Relaxed structures: Nb3CP2

One point defect at a time was put into Nb3CP2: P vacancy; C-on-P antisite; O interstitial. The perfect cell has 24 atoms. Its lattice was held, and the atoms relaxed.

A neutral P vacancy in Nb3CP2 (R32), 24-atom cell, relaxed in PBEsol:
{"group": "R3", "cell": {"a": 11.221, "c": 9.406}, "sites": [["C", "3a", 0, 0, 0.1683], ["C", "9b", 0.0037, 0.5008, 0.1654], ["Nb", "9b", 0.002, 0.6809, 0.6656], ["Nb", "9b", 0.0151, 0.1644, 0.3347], ["Nb", "9b", 0.1538, 0.4867, 0.3337], ["Nb", "9b", 0.1651, 0.0109, 0.0008], ["P", "3a", 0, 0, 0.8161], ["P", "9b", 0.1654, 0.3348, 0.8455], ["P", "9b", 0.1669, 0.3355, 0.1556]]}

A neutral C-on-P antisite in Nb3CP2 (R32), 24-atom cell, relaxed in PBEsol:
{"group": "R3", "cell": {"a": 11.221, "c": 9.406}, "sites": [["C", "3a", 0, 0, 0.1679], ["C", "3a", 0, 0, 0.5009], ["C", "9b", 0.0066, 0.5062, 0.1686], ["Nb", "9b", 0.0065, 0.1691, 0.6535], ["Nb", "9b", 0.0128, 0.1614, 0.3396], ["Nb", "9b", 0.0149, 0.6702, 0.3367], ["Nb", "9b", 0.1688, 0.0148, 0.001], ["P", "3a", 0, 0, 0.8257], ["P", "9b", 0.0025, 0.4999, 0.8237], ["P", "9b", 0.0027, 0.4999, 0.5121]]}

A neutral O interstitial in Nb3CP2 (R32), 24-atom cell, relaxed in PBEsol:
{"group": "R3", "cell": {"a": 11.221, "c": 9.406}, "sites": [["C", "3a", 0, 0, 0.5947], ["C", "9b", 0.0007, 0.5005, 0.6656], ["Nb", "9b", 0.0003, 0.6779, 0.1672], ["Nb", "9b", 0.0132, 0.1731, 0.8484], ["Nb", "9b", 0.1527, 0.4856, 0.8349], ["Nb", "9b", 0.171, 0.4924, 0.1537], ["O", "3a", 0, 0, 0.7389], ["P", "3a", 0, 0, 0.0201], ["P", "3a", 0, 0, 0.3181], ["P", "9b", 0.007, 0.5028, 0.3265], ["P", "9b", 0.1711, 0.3424, 0.3422]]}
